Relaxed structures: MgSe

The crystal structure of MgSe was changed from wurtzite to zinc blende, NiAs type or rocksalt. The composition was held, and the atoms and the lattice relaxed within each structure's symmetry.

MgSe (P63mc), relaxed in PBEsol+D4:
{"group": "P6_3mc", "cell": {"a": 4.198, "c": 6.74}, "sites": [["Mg", "2b", "1/3", "2/3", 0.9991], ["Se", "2b", "1/3", "2/3", 0.3793]]}

MgSe (F-43m), relaxed in PBEsol+D4:
{"group": "F-43m", "cell": {"a": 5.904}, "sites": [["Mg", "4a", 0, 0, 0], ["Se", "4d", 0.25, 0.25, 0.75]]}

MgSe (P63/mmc), relaxed in PBEsol+D4:
{"group": "P6_3/mmc", "cell": {"a": 3.804, "c": 6.354}, "sites": [["Mg", "2a", 0, 0, 0], ["Se", "2c", "1/3", "2/3", 0.25]]}

MgSe (Fm-3m), relaxed in PBEsol+D4:
{"group": "Fm-3m", "cell": {"a": 5.413}, "sites": [["Mg", "4a", 0, 0, 0], ["Se", "4b", 0, 0, 0.5]]}
